Relaxed structures: RbAu5

Shear strain was applied to RbAu5 between [1-100] and [11-20]. The strain is the decrease of the right angle between them, in hundredths of a radian. Only the atoms relaxed in the strained cells.

RbAu5 (P6/mmm), relaxed in r2SCAN:
{"group": "P6/mmm", "cell": {"a": 5.845, "c": 4.461}, "sites": [["Au", "2c", "1/3", "2/3", 0], ["Au", "3g", 0, 0.5, 0.5], ["Rb", "1a", 0, 0, 0]]}

RbAu5 (P6/mmm), +1.8% shear strain between [1-100] and [11-20], relaxed in r2SCAN:
{"group": "P2/m", "cell": {"a": 5.799, "b": 4.461, "c": 5.845, "beta": 119.22}, "sites": [["Au", "1e", 0.5, 0.5, 0], ["Au", "1f", 0, 0.5, 0.5], ["Au", "1h", 0.5, 0.5, 0.5], ["Au", "2m", 0.3333, 0, 0.6671], ["Rb", "1a", 0, 0, 0]]}

RbAu5 (P6/mmm), +1.8% shear strain between [1-100] and [11-20], relaxed in LDA:
{"group": "P2/m", "cell": {"a": 5.642, "b": 4.409, "c": 5.686, "beta": 119.22}, "sites": [["Au", "1e", 0.5, 0.5, 0], ["Au", "1f", 0, 0.5, 0.5], ["Au", "1h", 0.5, 0.5, 0.5], ["Au", "2m", 0.3334, 0, 0.6671], ["Rb", "1a", 0, 0, 0]]}

RbAu5 (P6/mmm), +3.6% shear strain between [1-100] and [11-20], relaxed in r2SCAN:
{"group": "P2/m", "cell": {"a": 5.754, "b": 4.461, "c": 5.846, "beta": 118.44}, "sites": [["Au", "1e", 0.5, 0.5, 0], ["Au", "1f", 0, 0.5, 0.5], ["Au", "1h", 0.5, 0.5, 0.5], ["Au", "2m", 0.3333, 0, 0.6675], ["Rb", "1a", 0, 0, 0]]}

RbAu5 (P6/mmm), +3.6% shear strain between [1-100] and [11-20], relaxed in LDA:
{"group": "P2/m", "cell": {"a": 5.597, "b": 4.409, "c": 5.687, "beta": 118.44}, "sites": [["Au", "1e", 0.5, 0.5, 0], ["Au", "1f", 0, 0.5, 0.5], ["Au", "1h", 0.5, 0.5, 0.5], ["Au", "2m", 0.3334, 0, 0.6677], ["Rb", "1a", 0, 0, 0]]}

RbAu5 (P6/mmm), +5.4% shear strain between [1-100] and [11-20], relaxed in r2SCAN:
{"group": "P2/m", "cell": {"a": 5.709, "b": 4.461, "c": 5.847, "beta": 117.66}, "sites": [["Au", "1e", 0.5, 0.5, 0], ["Au", "1f", 0, 0.5, 0.5], ["Au", "1h", 0.5, 0.5, 0.5], ["Au", "2m", 0.3333, 0, 0.6679], ["Rb", "1a", 0, 0, 0]]}

RbAu5 (P6/mmm), +5.4% shear strain between [1-100] and [11-20], relaxed in LDA:
{"group": "P2/m", "cell": {"a": 5.553, "b": 4.409, "c": 5.688, "beta": 117.66}, "sites": [["Au", "1e", 0.5, 0.5, 0], ["Au", "1f", 0, 0.5, 0.5], ["Au", "1h", 0.5, 0.5, 0.5], ["Au", "2m", 0.3334, 0, 0.6683], ["Rb", "1a", 0, 0, 0]]}
